Relaxed structures: IrNi5

In IrNi5, every Ni atom was replaced by Cu, Ru or Au. Each began in the structure of IrNi5, and the atoms and the lattice relaxed within its symmetry.

IrCu5 (Cmmm), held on the lattice of IrNi5, relaxed in PBEsol (VASP):
{"group": "Cmmm", "cell": {"a": 3.545, "b": 10.55, "c": 3.551}, "sites": [["Cu", "2a", 0, 0, 0], ["Cu", "4i", 0, 0.3302, 0], ["Cu", "4j", 0, 0.1708, 0.5], ["Ir", "2c", 0, 0.5, 0.5]]}
